Relaxed structures: Nb6FeBi2

In Nb6FeBi2, every Bi atom was replaced by Al, Sn or Sb. Each began in the structure of Nb6FeBi2, and the atoms and the lattice relaxed within its symmetry.

Nb6FeBi2 (P-62m), relaxed in r2SCAN+rVV10:
{"group": "P-62m", "cell": {"a": 7.502, "c": 3.459}, "sites": [["Bi", "2d", "1/3", "2/3", 0.5], ["Fe", "1a", 0, 0, 0], ["Nb", "3f", 0, 0.6204, 0], ["Nb", "3g", 0, 0.237, 0.5]]}

Nb6FeAl2 (P-62m), unstable to distortion according to a learned potential, relaxed in PBEsol:
{"group": "P-62m", "cell": {"a": 7.229, "c": 3.28}, "sites": [["Al", "2d", "1/3", "2/3", 0.5], ["Fe", "1a", 0, 0, 0], ["Nb", "3f", 0, 0.5903, 0], ["Nb", "3g", 0, 0.2525, 0.5]]}

Nb6FeAl2 (P-62m), unstable to distortion according to a learned potential, relaxed in r2SCAN+rVV10:
{"group": "P-62m", "cell": {"a": 7.27, "c": 3.292}, "sites": [["Al", "2d", "1/3", "2/3", 0.5], ["Fe", "1a", 0, 0, 0], ["Nb", "3f", 0, 0.5895, 0], ["Nb", "3g", 0, 0.2519, 0.5]]}

Nb6FeAl2 (P-62m), unstable to distortion according to a learned potential, relaxed in HSE06:
{"group": "P-62m", "cell": {"a": 7.286, "c": 3.263}, "sites": [["Al", "2d", "1/3", "2/3", 0.5], ["Fe", "1a", 0, 0, 0], ["Nb", "3f", 0, 0.5899, 0], ["Nb", "3g", 0, 0.2516, 0.5]]}

Nb6FeSn2 (P-62m), relaxed in PBEsol:
{"group": "P-62m", "cell": {"a": 7.402, "c": 3.372}, "sites": [["Fe", "1a", 0, 0, 0], ["Nb", "3f", 0, 0.6121, 0], ["Nb", "3g", 0, 0.2429, 0.5], ["Sn", "2d", "1/3", "2/3", 0.5]]}

Nb6FeSn2 (P-62m), relaxed in r2SCAN+rVV10:
{"group": "P-62m", "cell": {"a": 7.428, "c": 3.397}, "sites": [["Fe", "1a", 0, 0, 0], ["Nb", "3f", 0, 0.6091, 0], ["Nb", "3g", 0, 0.2425, 0.5], ["Sn", "2d", "1/3", "2/3", 0.5]]}

Nb6FeSn2 (P-62m), relaxed in HSE06:
{"group": "P-62m", "cell": {"a": 7.396, "c": 3.405}, "sites": [["Fe", "1a", 0, 0, 0], ["Nb", "3f", 0, 0.6065, 0], ["Nb", "3g", 0, 0.2411, 0.5], ["Sn", "2d", "1/3", "2/3", 0.5]]}

Nb6FeSb2 (P-62m), relaxed in r2SCAN+rVV10:
{"group": "P-62m", "cell": {"a": 7.358, "c": 3.455}, "sites": [["Fe", "1a", 0, 0, 0], ["Nb", "3f", 0, 0.6073, 0], ["Nb", "3g", 0, 0.2402, 0.5], ["Sb", "2d", "1/3", "2/3", 0.5]]}

Nb6FeSb2 (P-62m), held on the lattice of Nb6FeBi2, relaxed in r2SCAN:
{"group": "P-62m", "cell": {"a": 7.524, "c": 3.474}, "sites": [["Fe", "1a", 0, 0, 0], ["Nb", "3f", 0, 0.6106, 0], ["Nb", "3g", 0, 0.2388, 0.5], ["Sb", "2d", "1/3", "2/3", 0.5]]}

Nb6FeSb2 (P-62m), held on the lattice of Nb6FeBi2, relaxed in PBEsol:
{"group": "P-62m", "cell": {"a": 7.487, "c": 3.427}, "sites": [["Fe", "1a", 0, 0, 0], ["Nb", "3f", 0, 0.6129, 0], ["Nb", "3g", 0, 0.24, 0.5], ["Sb", "2d", "1/3", "2/3", 0.5]]}

Nb6FeSb2 (P-62m), held on the lattice of Nb6FeBi2, relaxed in r2SCAN+rVV10:
{"group": "P-62m", "cell": {"a": 7.503, "c": 3.459}, "sites": [["Fe", "1a", 0, 0, 0], ["Nb", "3f", 0, 0.6102, 0], ["Nb", "3g", 0, 0.2394, 0.5], ["Sb", "2d", "1/3", "2/3", 0.5]]}

Nb6FeSb2 (P-62m), held on the lattice of Nb6FeBi2, relaxed in HSE06:
{"group": "P-62m", "cell": {"a": 7.461, "c": 3.47}, "sites": [["Fe", "1a", 0, 0, 0], ["Nb", "3f", 0, 0.607, 0], ["Nb", "3g", 0, 0.2374, 0.5], ["Sb", "2d", "1/3", "2/3", 0.5]]}
